Relaxed structures: GaAlNAs

Biaxial strain was applied to GaAlNAs in the (010) plane. Positive strain is tensile. Indices refer to the conventional cell of the ordered crystal (P2221). On the tetragonal axes of the simpler crystal in which Al and Ga aren't told apart, (010) is of the type {001}. The atoms and the rest of the lattice relaxed, so that the only stress is the imposed one.

GaAlNAs (P2221), -2% biaxial strain in the (010) plane, relaxed in r2SCAN:
{"group": "P222_1", "cell": {"a": 4.929, "b": 5.151, "c": 4.963}, "sites": [["Al", "2d", 0.5, 0.3164, 0.75], ["As", "2a", 0.2615, 0, 0], ["Ga", "2c", 0, 0.2969, 0.25], ["N", "2b", 0.2621, 0.5, 0.5]]}

GaAlNAs (P2221), -2% biaxial strain in the (010) plane, relaxed in PBEsol:
{"group": "P222_1", "cell": {"a": 4.9, "b": 5.185, "c": 4.945}, "sites": [["Al", "2d", 0.5, 0.3201, 0.75], ["As", "2a", 0.2637, 0, 0], ["Ga", "2c", 0, 0.2988, 0.25], ["N", "2b", 0.2599, 0.5, 0.5]]}

GaAlNAs (P2221), -1% biaxial strain in the (010) plane, relaxed in r2SCAN:
{"group": "P222_1", "cell": {"a": 4.979, "b": 5.096, "c": 5.014}, "sites": [["Al", "2d", 0.5, 0.3171, 0.75], ["As", "2a", 0.2614, 0, 0], ["Ga", "2c", 0, 0.2964, 0.25], ["N", "2b", 0.2624, 0.5, 0.5]]}

GaAlNAs (P2221), -1% biaxial strain in the (010) plane, relaxed in PBEsol:
{"group": "P222_1", "cell": {"a": 4.95, "b": 5.127, "c": 4.995}, "sites": [["Al", "2d", 0.5, 0.3207, 0.75], ["As", "2a", 0.2633, 0, 0], ["Ga", "2c", 0, 0.2984, 0.25], ["N", "2b", 0.2602, 0.5, 0.5]]}

GaAlNAs (P2221), +1% biaxial strain in the (010) plane, relaxed in r2SCAN:
{"group": "P222_1", "cell": {"a": 4.986, "b": 5.08, "c": 5.115}, "sites": [["Al", "2b", 0.3188, 0.5, 0], ["As", "2c", 0, 0.2604, 0.75], ["Ga", "2a", 0.2967, 0, 0.5], ["N", "2d", 0.5, 0.2632, 0.25]]}

GaAlNAs (P2221), +1% biaxial strain in the (010) plane, relaxed in PBEsol:
{"group": "P222_1", "cell": {"a": 5.011, "b": 5.05, "c": 5.096}, "sites": [["Al", "2b", 0.3225, 0.5, 0], ["As", "2c", 0, 0.2625, 0.75], ["Ga", "2a", 0.2983, 0, 0.5], ["N", "2d", 0.5, 0.2608, 0.25]]}

GaAlNAs (P2221), +2% biaxial strain in the (010) plane, relaxed in r2SCAN:
{"group": "P222_1", "cell": {"a": 4.932, "b": 5.13, "c": 5.166}, "sites": [["Al", "2b", 0.3199, 0.5, 0], ["As", "2c", 0, 0.2601, 0.75], ["Ga", "2a", 0.2968, 0, 0.5], ["N", "2d", 0.5, 0.2637, 0.25]]}

GaAlNAs (P2221), +2% biaxial strain in the (010) plane, relaxed in PBEsol:
{"group": "P222_1", "cell": {"a": 4.947, "b": 5.1, "c": 5.147}, "sites": [["Al", "2b", 0.3234, 0.5, 0], ["As", "2c", 0, 0.2621, 0.75], ["Ga", "2a", 0.2981, 0, 0.5], ["N", "2d", 0.5, 0.2611, 0.25]]}

GaAlNAs (P2221), +2% biaxial strain in the (010) plane, other dimensions held, relaxed in r2SCAN:
{"group": "P222_1", "cell": {"a": 5.041, "b": 5.13, "c": 5.166}, "sites": [["Al", "2b", 0.3183, 0.5, 0], ["As", "2c", 0, 0.2608, 0.75], ["Ga", "2a", 0.2945, 0, 0.5], ["N", "2d", 0.5, 0.2647, 0.25]]}

GaAlNAs (P2221), +2% biaxial strain in the (010) plane, other dimensions held, relaxed in PBEsol:
{"group": "P222_1", "cell": {"a": 5.07, "b": 5.1, "c": 5.147}, "sites": [["Al", "2b", 0.3215, 0.5, 0], ["As", "2c", 0, 0.2623, 0.75], ["Ga", "2a", 0.2968, 0, 0.5], ["N", "2d", 0.5, 0.2623, 0.25]]}
